Relaxed structures: Ga2PAs

Films of Ga2PAs with (11-20) faces were cut to different thicknesses. Each has the bulk's composition, and bare surfaces. Indices refer to the conventional cell of the ordered crystal (R3m). On the cubic axes of the simpler crystal in which P and As aren't told apart, (11-20) is of the type {110}. The in-plane lattice was held at the bulk's, and all atoms relaxed.

The (11-20) surface of Ga2PAs (R3m), 3.9 Å film, relaxed in LDA:
16
Lattice="12.8899 0.002 0 -1.173 6.6292 0 0 0 14.9441" pbc="T T F"
As -0.48 3.47 6.194
As 8.851 5.199 6.19
P 6.518 0.222 6.367
P 3.044 1.815 6.37
Ga 8.66 0.262 7.218
Ga 5.177 1.882 7.23
Ga 1.706 3.503 7.19
Ga 11.048 5.198 7.175
Ga 8.074 3.576 7.726
Ga 4.591 5.197 7.714
Ga 2.292 0.189 7.754
Ga 11.634 1.883 7.769
P 5.932 3.537 8.578
P 2.458 5.13 8.574
As 0.106 0.155 8.75
As 9.438 1.885 8.754

The (11-20) surface of Ga2PAs (R3m), 5.8 Å film, relaxed in LDA:
24
Lattice="12.8899 0.002 0 -1.173 6.6292 0 0 0 16.8881" pbc="T T F"
As -0.546 3.279 6.207
As 8.729 4.928 6.213
P 2.967 1.66 6.344
P 5.219 6.628 6.35
Ga 8.631 0.23 6.839
Ga 11.042 5.203 6.813
Ga 5.187 1.888 6.901
Ga 1.745 3.549 6.877
As 0.109 0.182 8.444
Ga 2.52 0.621 8.444
As 9.443 1.855 8.444
Ga 11.85 2.339 8.444
P 5.915 3.497 8.444
Ga 8.23 3.973 8.444
P 2.447 5.143 8.444
Ga 4.768 5.576 8.444
Ga 8.631 0.23 10.049
Ga 5.187 1.888 9.987
Ga 1.745 3.549 10.011
Ga 11.042 5.203 10.075
P 2.967 1.66 10.544
P 5.219 6.628 10.539
As -0.546 3.279 10.681
As 8.729 4.928 10.675

The (11-20) surface of Ga2PAs (R3m), 7.8 Å film, relaxed in LDA:
32
Lattice="12.8899 0.002 0 -1.173 6.6292 0 0 0 18.8322" pbc="T T F"
As -0.532 3.281 6.166
As 8.726 4.925 6.165
P 2.968 1.665 6.367
P 5.204 6.624 6.363
Ga 8.606 0.167 6.919
Ga 11.017 5.141 6.882
Ga 5.166 1.849 7.019
Ga 1.718 3.508 6.988
Ga 11.79 2.222 8.291
Ga 8.197 3.876 8.308
Ga 2.47 0.532 8.359
Ga 4.739 5.504 8.372
As 0.077 0.111 8.482
As 9.406 1.785 8.477
P 5.896 3.451 8.502
P 2.429 5.094 8.506
P 6.482 0.136 10.331
P 3.015 1.779 10.326
As -0.509 3.425 10.351
As 8.819 5.1 10.355
Ga 8.784 0.562 10.524
Ga 5.326 2.189 10.46
Ga 1.883 3.846 10.473
Ga 11.203 5.537 10.541
Ga 2.304 0.193 11.844
Ga 4.579 5.163 11.813
Ga 11.604 1.827 11.95
Ga 8.019 3.482 11.913
P 5.79 3.309 12.469
P 2.382 4.979 12.465
As 9.313 1.611 12.668
As -1.119 6.596 12.666

The (11-20) surface of Ga2PAs (R3m), 9.7 Å film, relaxed in LDA:
40
Lattice="12.8899 0.002 0 -1.173 6.6292 0 0 0 20.7762" pbc="T T F"
As -0.543 3.244 6.182
As 8.705 4.879 6.177
P 2.95 1.634 6.394
P 5.179 6.586 6.388
Ga 11.005 5.112 6.848
Ga 8.589 0.134 6.885
Ga 5.149 1.821 7.015
Ga 1.707 3.487 6.984
Ga 11.788 2.209 8.329
Ga 8.186 3.858 8.343
As 0.081 0.105 8.41
Ga 2.473 0.529 8.416
As 9.402 1.774 8.408
Ga 4.735 5.496 8.427
P 5.887 3.44 8.481
P 2.428 5.089 8.485
P 6.452 0.083 10.388
Ga 8.761 0.515 10.388
P 3.002 1.736 10.388
Ga 5.322 2.161 10.388
As -0.522 3.382 10.388
Ga 1.872 3.816 10.388
As 8.785 5.044 10.388
Ga 11.169 5.486 10.388
P 5.887 3.44 12.295
P 2.428 5.089 12.291
Ga 4.735 5.496 12.35
As 0.081 0.105 12.366
Ga 2.473 0.529 12.36
As 9.402 1.774 12.368
Ga 11.788 2.209 12.448
Ga 8.186 3.858 12.433
Ga 5.149 1.821 13.761
Ga 1.707 3.487 13.792
Ga 8.589 0.134 13.891
Ga 11.005 5.112 13.928
P 2.95 1.634 14.382
P 5.179 6.586 14.388
As -0.543 3.244 14.595
As 8.705 4.879 14.599
